Relaxed structures: Cd4ZnSTe4

In Cd4ZnSTe4, every Zn atom was replaced by Be, Mg or Hg. Each began in the structure of Cd4ZnSTe4, and the atoms and the lattice relaxed within its symmetry.

Cd4ZnSTe4 (R3m), relaxed in PBEsol (our DFT code):
{"group": "R3m", "cell": {"a": 4.433, "c": 54.465}, "sites": [["Cd", "3a", 0, 0, 0.0021], ["Cd", "3a", 0, 0, 0.4061], ["Cd", "3a", 0, 0, 0.598], ["Cd", "3a", 0, 0, 0.7975], ["S", "3a", 0, 0, 0.4524], ["Te", "3a", 0, 0, 0.0533], ["Te", "3a", 0, 0, 0.2452], ["Te", "3a", 0, 0, 0.6492], ["Te", "3a", 0, 0, 0.8492], ["Zn", "3a", 0, 0, 0.197]]}

Cd4ZnSTe4 (R3m), relaxed in r2SCAN+SOC (our DFT code):
{"group": "R3m", "cell": {"a": 4.475, "c": 55.024}, "sites": [["Cd", "3a", 0, 0, 0.2025], ["Cd", "3a", 0, 0, 0.402], ["Cd", "3a", 0, 0, 0.5938], ["Cd", "3a", 0, 0, 0.9979], ["S", "3a", 0, 0, 0.5477], ["Te", "3a", 0, 0, 0.1508], ["Te", "3a", 0, 0, 0.3508], ["Te", "3a", 0, 0, 0.7548], ["Te", "3a", 0, 0, 0.9467], ["Zn", "3a", 0, 0, 0.8029]]}

Cd4ZnSTe4 (R3m), relaxed in HISS (our DFT code):
{"group": "R3m", "cell": {"a": 4.457, "c": 54.819}, "sites": [["Cd", "3a", 0, 0, 0.2024], ["Cd", "3a", 0, 0, 0.4019], ["Cd", "3a", 0, 0, 0.594], ["Cd", "3a", 0, 0, 0.998], ["S", "3a", 0, 0, 0.5479], ["Te", "3a", 0, 0, 0.1509], ["Te", "3a", 0, 0, 0.3507], ["Te", "3a", 0, 0, 0.7546], ["Te", "3a", 0, 0, 0.9468], ["Zn", "3a", 0, 0, 0.8028]]}

Cd4ZnSTe4 (R3m), relaxed in LDA (CP2K):
{"group": "R3m", "cell": {"a": 4.407, "c": 54.137}, "sites": [["Cd", "3a", 0, 0, 0.0021], ["Cd", "3a", 0, 0, 0.4061], ["Cd", "3a", 0, 0, 0.598], ["Cd", "3a", 0, 0, 0.7975], ["S", "3a", 0, 0, 0.4524], ["Te", "3a", 0, 0, 0.0533], ["Te", "3a", 0, 0, 0.2451], ["Te", "3a", 0, 0, 0.6492], ["Te", "3a", 0, 0, 0.8493], ["Zn", "3a", 0, 0, 0.1969]]}

Cd4BeSTe4 (R3m), relaxed in r2SCAN (our DFT code):
{"group": "R3m", "cell": {"a": 4.407, "c": 54.625}, "sites": [["Be", "3a", 0, 0, 0.8023], ["Cd", "3a", 0, 0, 0.2003], ["Cd", "3a", 0, 0, 0.4038], ["Cd", "3a", 0, 0, 0.5929], ["Cd", "3a", 0, 0, 0.9984], ["S", "3a", 0, 0, 0.5466], ["Te", "3a", 0, 0, 0.1483], ["Te", "3a", 0, 0, 0.3525], ["Te", "3a", 0, 0, 0.7578], ["Te", "3a", 0, 0, 0.947]]}

Cd4BeSTe4 (R3m), relaxed in PBEsol (our DFT code):
{"group": "R3m", "cell": {"a": 4.362, "c": 54.07}, "sites": [["Be", "3a", 0, 0, 0.8026], ["Cd", "3a", 0, 0, 0.2002], ["Cd", "3a", 0, 0, 0.4039], ["Cd", "3a", 0, 0, 0.5928], ["Cd", "3a", 0, 0, 0.9983], ["S", "3a", 0, 0, 0.5465], ["Te", "3a", 0, 0, 0.1482], ["Te", "3a", 0, 0, 0.3526], ["Te", "3a", 0, 0, 0.7579], ["Te", "3a", 0, 0, 0.947]]}

Cd4BeSTe4 (R3m), relaxed in r2SCAN+SOC (our DFT code):
{"group": "R3m", "cell": {"a": 4.406, "c": 54.63}, "sites": [["Be", "3a", 0, 0, 0.1977], ["Cd", "3a", 0, 0, 0.0017], ["Cd", "3a", 0, 0, 0.4071], ["Cd", "3a", 0, 0, 0.5962], ["Cd", "3a", 0, 0, 0.7997], ["S", "3a", 0, 0, 0.4534], ["Te", "3a", 0, 0, 0.053], ["Te", "3a", 0, 0, 0.2422], ["Te", "3a", 0, 0, 0.6475], ["Te", "3a", 0, 0, 0.8517]]}

Cd4BeSTe4 (R3m), relaxed in HISS (our DFT code):
{"group": "R3m", "cell": {"a": 4.385, "c": 54.363}, "sites": [["Be", "3a", 0, 0, 0.1978], ["Cd", "3a", 0, 0, 0.0016], ["Cd", "3a", 0, 0, 0.407], ["Cd", "3a", 0, 0, 0.5961], ["Cd", "3a", 0, 0, 0.7998], ["S", "3a", 0, 0, 0.4533], ["Te", "3a", 0, 0, 0.0529], ["Te", "3a", 0, 0, 0.2423], ["Te", "3a", 0, 0, 0.6475], ["Te", "3a", 0, 0, 0.8518]]}

Cd4BeSTe4 (R3m), relaxed in HSE06 (our DFT code):
{"group": "R3m", "cell": {"a": 4.404, "c": 54.65}, "sites": [["Be", "3a", 0, 0, 0.8022], ["Cd", "3a", 0, 0, 0.2], ["Cd", "3a", 0, 0, 0.404], ["Cd", "3a", 0, 0, 0.593], ["Cd", "3a", 0, 0, 0.9985], ["S", "3a", 0, 0, 0.5466], ["Te", "3a", 0, 0, 0.1481], ["Te", "3a", 0, 0, 0.3526], ["Te", "3a", 0, 0, 0.7579], ["Te", "3a", 0, 0, 0.9471]]}

Cd4MgSTe4 (R3m), relaxed in PBEsol (our DFT code):
{"group": "R3m", "cell": {"a": 4.488, "c": 55.02}, "sites": [["Cd", "3a", 0, 0, 0.0025], ["Cd", "3a", 0, 0, 0.4052], ["Cd", "3a", 0, 0, 0.5999], ["Cd", "3a", 0, 0, 0.7955], ["Mg", "3a", 0, 0, 0.1973], ["S", "3a", 0, 0, 0.451], ["Te", "3a", 0, 0, 0.0533], ["Te", "3a", 0, 0, 0.2479], ["Te", "3a", 0, 0, 0.6507], ["Te", "3a", 0, 0, 0.8466]]}

Cd4MgSTe4 (R3m), relaxed in r2SCAN+SOC (our DFT code):
{"group": "R3m", "cell": {"a": 4.529, "c": 55.485}, "sites": [["Cd", "3a", 0, 0, 0.0025], ["Cd", "3a", 0, 0, 0.4053], ["Cd", "3a", 0, 0, 0.5997], ["Cd", "3a", 0, 0, 0.7958], ["Mg", "3a", 0, 0, 0.1972], ["S", "3a", 0, 0, 0.4512], ["Te", "3a", 0, 0, 0.0534], ["Te", "3a", 0, 0, 0.2476], ["Te", "3a", 0, 0, 0.6506], ["Te", "3a", 0, 0, 0.847]]}

Cd4MgSTe4 (R3m), relaxed in HISS (our DFT code):
{"group": "R3m", "cell": {"a": 4.508, "c": 55.307}, "sites": [["Cd", "3a", 0, 0, 0.2042], ["Cd", "3a", 0, 0, 0.4002], ["Cd", "3a", 0, 0, 0.5949], ["Cd", "3a", 0, 0, 0.9976], ["Mg", "3a", 0, 0, 0.8027], ["S", "3a", 0, 0, 0.5491], ["Te", "3a", 0, 0, 0.1531], ["Te", "3a", 0, 0, 0.3494], ["Te", "3a", 0, 0, 0.7522], ["Te", "3a", 0, 0, 0.9467]]}

Cd4MgSTe4 (R3m), relaxed in HSE06 (our DFT code):
{"group": "R3m", "cell": {"a": 4.531, "c": 55.566}, "sites": [["Cd", "3a", 0, 0, 0.0024], ["Cd", "3a", 0, 0, 0.4052], ["Cd", "3a", 0, 0, 0.5996], ["Cd", "3a", 0, 0, 0.796], ["Mg", "3a", 0, 0, 0.1973], ["S", "3a", 0, 0, 0.451], ["Te", "3a", 0, 0, 0.0533], ["Te", "3a", 0, 0, 0.2476], ["Te", "3a", 0, 0, 0.6505], ["Te", "3a", 0, 0, 0.8471]]}

Cd4HgSTe4 (R3m), relaxed in PBEsol (our DFT code):
{"group": "R3m", "cell": {"a": 4.503, "c": 55.076}, "sites": [["Cd", "3a", 0, 0, 0.0026], ["Cd", "3a", 0, 0, 0.405], ["Cd", "3a", 0, 0, 0.6001], ["Cd", "3a", 0, 0, 0.7948], ["Hg", "3a", 0, 0, 0.1977], ["S", "3a", 0, 0, 0.4508], ["Te", "3a", 0, 0, 0.0534], ["Te", "3a", 0, 0, 0.2486], ["Te", "3a", 0, 0, 0.651], ["Te", "3a", 0, 0, 0.846]]}

Cd4HgSTe4 (R3m), relaxed in r2SCAN+SOC (our DFT code):
{"group": "R3m", "cell": {"a": 4.544, "c": 55.577}, "sites": [["Cd", "3a", 0, 0, 0.2049], ["Cd", "3a", 0, 0, 0.4001], ["Cd", "3a", 0, 0, 0.5949], ["Cd", "3a", 0, 0, 0.9975], ["Hg", "3a", 0, 0, 0.8023], ["S", "3a", 0, 0, 0.5491], ["Te", "3a", 0, 0, 0.1538], ["Te", "3a", 0, 0, 0.3491], ["Te", "3a", 0, 0, 0.7516], ["Te", "3a", 0, 0, 0.9466]]}

Cd4HgSTe4 (R3m), relaxed in HISS (our DFT code):
{"group": "R3m", "cell": {"a": 4.521, "c": 55.375}, "sites": [["Cd", "3a", 0, 0, 0.2047], ["Cd", "3a", 0, 0, 0.4001], ["Cd", "3a", 0, 0, 0.595], ["Cd", "3a", 0, 0, 0.9975], ["Hg", "3a", 0, 0, 0.8022], ["S", "3a", 0, 0, 0.5493], ["Te", "3a", 0, 0, 0.1537], ["Te", "3a", 0, 0, 0.3492], ["Te", "3a", 0, 0, 0.7516], ["Te", "3a", 0, 0, 0.9467]]}

Cd4HgSTe4 (R3m), relaxed in HSE06 (our DFT code):
{"group": "R3m", "cell": {"a": 4.548, "c": 55.697}, "sites": [["Cd", "3a", 0, 0, 0.0025], ["Cd", "3a", 0, 0, 0.4049], ["Cd", "3a", 0, 0, 0.6], ["Cd", "3a", 0, 0, 0.7953], ["Hg", "3a", 0, 0, 0.1978], ["S", "3a", 0, 0, 0.4507], ["Te", "3a", 0, 0, 0.0533], ["Te", "3a", 0, 0, 0.2485], ["Te", "3a", 0, 0, 0.6509], ["Te", "3a", 0, 0, 0.8463]]}

Cd4HgSTe4 (R3m), relaxed in LDA (CP2K):
{"group": "R3m", "cell": {"a": 4.478, "c": 54.747}, "sites": [["Cd", "3a", 0, 0, 0.0026], ["Cd", "3a", 0, 0, 0.4049], ["Cd", "3a", 0, 0, 0.6001], ["Cd", "3a", 0, 0, 0.7948], ["Hg", "3a", 0, 0, 0.1977], ["S", "3a", 0, 0, 0.4509], ["Te", "3a", 0, 0, 0.0534], ["Te", "3a", 0, 0, 0.2486], ["Te", "3a", 0, 0, 0.651], ["Te", "3a", 0, 0, 0.846]]}
